Relaxed structures: Sr3Ta4O12

One point defect at a time was put into Sr3Ta4O12: O vacancy; Sr vacancy; B interstitial. The perfect cell has 38 atoms. Its lattice was held, and the atoms relaxed.

Sr3Ta4O12 (Im-3), relaxed in r2SCAN:
{"group": "Im-3", "cell": {"a": 7.988}, "sites": [["O", "24g", 0, 0.263, 0.2486], ["Sr", "6b", 0, 0, 0.5], ["Ta", "8c", 0.25, 0.25, 0.25]]}

Sr3Ta4O12 (Im-3), relaxed in PBEsol:
{"group": "Im-3", "cell": {"a": 7.964}, "sites": [["O", "24g", 0, 0.2663, 0.245], ["Sr", "6b", 0, 0, 0.5], ["Ta", "8c", 0.25, 0.25, 0.25]]}

A neutral O vacancy in Sr3Ta4O12 (Im-3), 38-atom cell, relaxed in r2SCAN:
37
Lattice="0 -7.9884 0 0 0 7.9884 -7.9884 0 0" pbc="T T T"
O -5.905 -5.979 0
Sr -7.98 -3.964 0
Sr -4.003 -3.984 0
O -2.048 -2.063 0
O -5.947 -2 0
Sr -4.016 -0.009 0
O -3.975 -6.045 1.94
O -6.022 -3.99 1.92
O -1.964 -4.009 1.928
O -2.026 -7.983 1.997
Ta -5.988 -5.984 1.994
Ta -1.989 -5.994 1.959
O 0 -5.933 1.985
O -0.003 -2.057 2.046
Ta -5.993 -1.992 2.001
Ta -2.001 -1.996 1.994
O -3.995 -1.934 1.96
O -5.954 -7.982 2.086
Sr -3.977 -7.963 3.994
Sr 0 -7.981 3.994
O -1.909 -6.06 3.994
O -6.058 -5.993 3.994
Sr -0.023 -4.004 3.994
O -6.046 -1.982 3.994
O -1.953 -1.939 3.994
O -5.954 -7.982 5.902
O -0.003 -2.057 5.942
O -2.026 -7.983 5.991
Ta -5.988 -5.984 5.994
O -3.975 -6.045 6.049
Ta -1.989 -5.994 6.029
O 0 -5.933 6.004
Ta -5.993 -1.992 5.987
Ta -2.001 -1.996 5.994
O -3.995 -1.934 6.028
O -6.022 -3.99 6.068
O -1.964 -4.009 6.061

A neutral O vacancy in Sr3Ta4O12 (Im-3), 38-atom cell, relaxed in PBEsol:
37
Lattice="0 -7.9643 0 0 0 7.9643 -7.9643 0 0" pbc="T T T"
O -5.852 -6.024 0
Sr -3.998 -3.976 0
Sr -0.001 -3.953 0
O -2.093 -2.044 0
O -5.885 -1.937 0
Sr -3.993 -0.015 0
O 0 -5.879 1.946
O -5.963 -3.979 1.856
O -1.998 -3.996 1.913
O -1.982 -7.957 1.997
O -3.962 -6.063 1.962
Ta -5.971 -5.967 1.987
Ta -1.983 -5.974 1.959
O -0.005 -2.089 1.991
Ta -5.977 -1.987 1.995
Ta -1.996 -1.989 1.989
O -3.985 -1.889 2.005
O -5.979 -7.959 2.138
Sr -7.961 -7.957 3.982
Sr -3.965 -7.944 3.982
O -1.867 -6.028 3.982
O -6.067 -5.919 3.982
Sr -0.027 -3.986 3.982
O -6.079 -2.038 3.982
O -1.903 -1.944 3.982
O -5.979 -7.959 5.827
O -1.982 -7.957 5.967
O -3.962 -6.063 6.003
Ta -5.971 -5.967 5.977
Ta -1.983 -5.974 6.006
O 0 -5.879 6.018
O -0.005 -2.089 5.974
Ta -5.977 -1.987 5.97
Ta -1.996 -1.989 5.976
O -3.985 -1.889 5.959
O -5.963 -3.979 6.108
O -1.998 -3.996 6.052

A neutral Sr vacancy in Sr3Ta4O12 (Im-3), 38-atom cell, relaxed in r2SCAN:
{"group": "P4/mmm", "cell": {"a": 7.988, "c": 7.988}, "sites": [["O", "4j", 0.2555, 0.2555, 0], ["O", "4k", 0.2506, 0.2506, 0.5], ["O", "8s", 0, 0.2651, 0.2503], ["O", "8t", 0.2467, 0.5, 0.243], ["Sr", "1c", 0.5, 0.5, 0], ["Sr", "2e", 0, 0.5, 0.5], ["Sr", "2f", 0, 0.5, 0], ["Ta", "8r", 0.2479, 0.2479, 0.2523]]}

A neutral Sr vacancy in Sr3Ta4O12 (Im-3), 38-atom cell, relaxed in PBEsol:
{"group": "P4/mmm", "cell": {"a": 7.964, "c": 7.964}, "sites": [["O", "4j", 0.2552, 0.2552, 0], ["O", "4k", 0.251, 0.251, 0.5], ["O", "8s", 0, 0.2655, 0.2505], ["O", "8t", 0.2472, 0.5, 0.2425], ["Sr", "1c", 0.5, 0.5, 0], ["Sr", "2e", 0, 0.5, 0.5], ["Sr", "2f", 0, 0.5, 0], ["Ta", "8r", 0.2481, 0.2481, 0.2521]]}

A neutral B interstitial in Sr3Ta4O12 (Im-3), 38-atom cell, relaxed in r2SCAN:
39
Lattice="0 -7.9884 0 0 0 7.9884 -7.9884 0 0" pbc="T T T"
O -5.991 -1.976 0.01
O -1.998 -1.976 0.01
Sr -3.994 -7.987 0.076
Sr -3.994 -3.981 0.058
B 0 -6.794 1.661
O 0 -5.413 1.762
O -5.974 -3.962 1.916
O -2.015 -3.962 1.916
O -3.994 -2.158 1.888
Ta -5.961 -5.993 1.998
Ta -2.027 -5.993 1.998
Ta -5.955 -1.999 2.019
Ta -2.034 -1.999 2.019
O -3.994 -6.048 2.093
O 0 -2.002 2.101
O -5.601 -0.088 2.121
O -2.388 -0.088 2.121
Sr -3.994 -7.986 4.034
O -6.244 -5.982 3.979
O -1.744 -5.982 3.979
Sr 0 -3.951 3.99
O -6.008 -1.988 4.019
O -1.981 -1.988 4.019
Sr 0 -0.062 4.107
O -3.994 -6.039 5.841
O -5.986 -7.961 5.912
O -2.002 -7.961 5.912
O 0 -2.044 5.932
Ta -5.992 -5.962 5.996
Ta -1.997 -5.962 5.996
Ta -5.98 -1.971 6.008
Ta -2.009 -1.971 6.008
O 0 -5.869 6.119
O -6.004 -3.965 6.079
O -1.985 -3.965 6.079
O -3.994 -1.894 6.085
Sr 0 -3.774 7.938
O -5.759 -5.969 7.971
O -2.23 -5.969 7.971

A neutral B interstitial in Sr3Ta4O12 (Im-3), 38-atom cell, relaxed in PBEsol:
39
Lattice="0 -7.9643 0 0 0 7.9643 -7.9643 0 0" pbc="T T T"
O -5.993 -1.951 0.009
O -1.971 -1.951 0.009
Sr -3.982 -3.968 0.053
Sr -3.982 -0.005 0.091
B 0 -6.8 1.669
O 0 -5.418 1.713
O -5.968 -3.951 1.895
O -1.996 -3.951 1.895
O -3.982 -2.155 1.851
Ta -5.938 -5.972 1.994
Ta -2.026 -5.972 1.994
Ta -5.939 -1.99 2.01
Ta -2.026 -1.99 2.01
O -3.982 -6.02 2.127
O 0 -1.983 2.108
O -5.579 -0.08 2.126
O -2.385 -0.08 2.126
O -6.247 -5.942 3.969
O -1.717 -5.942 3.969
Sr 0 -3.938 3.97
O -5.971 -1.999 4.004
O -1.993 -1.999 4.004
Sr -3.982 -0.005 4.029
Sr 0 -0.062 4.088
O -3.982 -6.033 5.806
O -5.987 -7.937 5.875
O -1.977 -7.937 5.875
O 0 -2.056 5.896
Ta -5.975 -5.944 5.979
Ta -1.99 -5.944 5.979
Ta -5.962 -1.964 5.988
Ta -2.002 -1.964 5.988
O 0 -5.835 6.126
O -5.966 -3.954 6.083
O -1.998 -3.954 6.083
O -3.982 -1.872 6.08
Sr 0 -3.747 7.911
O -5.72 -5.977 7.955
O -2.245 -5.977 7.955
